Relaxed structures: LiTiIrSi

One point defect at a time was put into LiTiIrSi: Li vacancy; Si vacancy. The perfect cell has 64 atoms. Its lattice was held, and the atoms relaxed.

LiTiIrSi (F-43m), relaxed in r2SCAN:
{"group": "F-43m", "cell": {"a": 5.955}, "sites": [["Ir", "4b", 0, 0, 0.5], ["Li", "4a", 0, 0, 0], ["Si", "4d", 0.25, 0.25, 0.75], ["Ti", "4c", 0.25, 0.25, 0.25]]}

LiTiIrSi (F-43m), relaxed in r2SCAN+rVV10:
{"group": "F-43m", "cell": {"a": 5.943}, "sites": [["Ir", "4b", 0, 0, 0.5], ["Li", "4a", 0, 0, 0], ["Si", "4d", 0.25, 0.25, 0.75], ["Ti", "4c", 0.25, 0.25, 0.25]]}

A neutral Li vacancy in LiTiIrSi (F-43m), 64-atom cell, relaxed in r2SCAN:
{"group": "I-43m", "cell": {"a": 11.911}, "sites": [["Ir", "8c", 0.2492, 0.2492, 0.7508], ["Ir", "12d", 0, 0.25, 0.5], ["Ir", "12e", 0, 0, 0.2517], ["Li", "6b", 0, 0, 0.5], ["Li", "24g", 0.0007, 0.2491, 0.7509], ["Si", "8c", 0.1235, 0.1235, 0.1235], ["Si", "24g", 0.1252, 0.1252, 0.6253], ["Ti", "8c", 0.1205, 0.1205, 0.8795], ["Ti", "24g", 0.1248, 0.3746, 0.6254]]}

A neutral Li vacancy in LiTiIrSi (F-43m), 64-atom cell, relaxed in PBEsol:
{"group": "I-43m", "cell": {"a": 11.857}, "sites": [["Ir", "8c", 0.2492, 0.2492, 0.7508], ["Ir", "12d", 0, 0.25, 0.5], ["Ir", "12e", 0, 0, 0.2518], ["Li", "6b", 0, 0, 0.5], ["Li", "24g", 0.0007, 0.2491, 0.7509], ["Si", "8c", 0.1233, 0.1233, 0.1233], ["Si", "24g", 0.1252, 0.1252, 0.6253], ["Ti", "8c", 0.1205, 0.1205, 0.8795], ["Ti", "24g", 0.1248, 0.3746, 0.6254]]}

A neutral Li vacancy in LiTiIrSi (F-43m), 64-atom cell, relaxed in r2SCAN+rVV10:
{"group": "I-43m", "cell": {"a": 11.885}, "sites": [["Ir", "8c", 0.2492, 0.2492, 0.7509], ["Ir", "12d", 0, 0.25, 0.5], ["Ir", "12e", 0, 0, 0.2517], ["Li", "6b", 0, 0, 0.5], ["Li", "24g", 0.0007, 0.2491, 0.7509], ["Si", "8c", 0.1234, 0.1234, 0.1234], ["Si", "24g", 0.1252, 0.1252, 0.6253], ["Ti", "8c", 0.1205, 0.1205, 0.8795], ["Ti", "24g", 0.1248, 0.3746, 0.6254]]}

A neutral Si vacancy in LiTiIrSi (F-43m), 64-atom cell, spin-polarized, relaxed in r2SCAN:
{"group": "I-43m", "cell": {"a": 11.911}, "sites": [["Ir", "8c", 0.1295, 0.1295, 0.1295], ["Ir", "24g", 0.1243, 0.3754, 0.3754], ["Li", "8c", 0.1197, 0.1197, 0.8803], ["Li", "24g", 0.1243, 0.3748, 0.6252], ["Si", "6b", 0, 0, 0.5], ["Si", "24g", 0.0011, 0.2491, 0.7509], ["Ti", "8c", 0.2497, 0.2497, 0.7503], ["Ti", "12d", 0, 0.25, 0.5], ["Ti", "12e", 0, 0, 0.2517]]}

A neutral Si vacancy in LiTiIrSi (F-43m), 64-atom cell, spin-polarized, relaxed in PBEsol:
{"group": "I-43m", "cell": {"a": 11.857}, "sites": [["Ir", "8c", 0.1293, 0.1293, 0.1293], ["Ir", "24g", 0.1243, 0.3754, 0.3754], ["Li", "8c", 0.1198, 0.1198, 0.8802], ["Li", "24g", 0.1244, 0.3748, 0.6252], ["Si", "6b", 0, 0, 0.5], ["Si", "24g", 0.0011, 0.2492, 0.7508], ["Ti", "8c", 0.2497, 0.2497, 0.7503], ["Ti", "12d", 0, 0.25, 0.5], ["Ti", "12e", 0, 0, 0.2514]]}

A neutral Si vacancy in LiTiIrSi (F-43m), 64-atom cell, spin-polarized, relaxed in r2SCAN+rVV10:
{"group": "I-43m", "cell": {"a": 11.885}, "sites": [["Ir", "8c", 0.1293, 0.1293, 0.1293], ["Ir", "24g", 0.1243, 0.3754, 0.3754], ["Li", "8c", 0.1197, 0.1197, 0.8803], ["Li", "24g", 0.1244, 0.3748, 0.6252], ["Si", "6b", 0, 0, 0.5], ["Si", "24g", 0.0011, 0.2492, 0.7508], ["Ti", "8c", 0.2498, 0.2498, 0.7502], ["Ti", "12d", 0, 0.25, 0.5], ["Ti", "12e", 0, 0, 0.2515]]}
